Relaxed structures: SiGe

In SiGe, a fraction x of the Ge atoms was replaced by Sn. Every composition used one cell of 8 atoms with 4 of these sites, and the atoms and the lattice relaxed.

Si4SnGe3 (Fmm2), relaxed in PBE:
{"group": "Fmm2", "cell": {"a": 8.06, "b": 8.092, "c": 11.429}, "sites": [["Ge", "4a", 0, 0, 0.5592], ["Ge", "8d", 0.2376, 0, 0.6954], ["Si", "8b", 0.25, 0.25, 0.3153], ["Si", "8c", 0, 0.2374, 0.43], ["Sn", "4a", 0, 0, 0.0596]]}

Si2SnGe (Pmm2), relaxed in PBE:
{"group": "Pmm2", "cell": {"a": 4.093, "b": 4.121, "c": 5.867}, "sites": [["Ge", "1b", 0, 0.5, 0.8495], ["Si", "1a", 0, 0, 0.6199], ["Si", "1c", 0.5, 0, 0.3996], ["Sn", "1d", 0.5, 0.5, 0.131]]}
